Relaxed structures: VNbCSi

In VNbCSi, every V atom was replaced by Al, Zr, Hf or W. Each began in the structure of VNbCSi, and the atoms and the lattice relaxed within its symmetry.

ZrNbCSi (R3m), unstable to distortion according to a learned potential, relaxed in PBE (VASP):
{"group": "R3m", "cell": {"a": 3.246, "c": 19.942}, "sites": [["C", "3a", 0, 0, 0.2536], ["Nb", "3a", 0, 0, 0.9794], ["Si", "3a", 0, 0, 0.7457], ["Zr", "3a", 0, 0, 0.5212]]}

AlNbCSi (R3m), held on the lattice of VNbCSi, relaxed in PBE (VASP):
{"group": "R3m", "cell": {"a": 3.04, "c": 19.458}, "sites": [["Al", "3a", 0, 0, 0.4749], ["C", "3a", 0, 0, 0.756], ["Nb", "3a", 0, 0, 0.0203], ["Si", "3a", 0, 0, 0.2488]]}
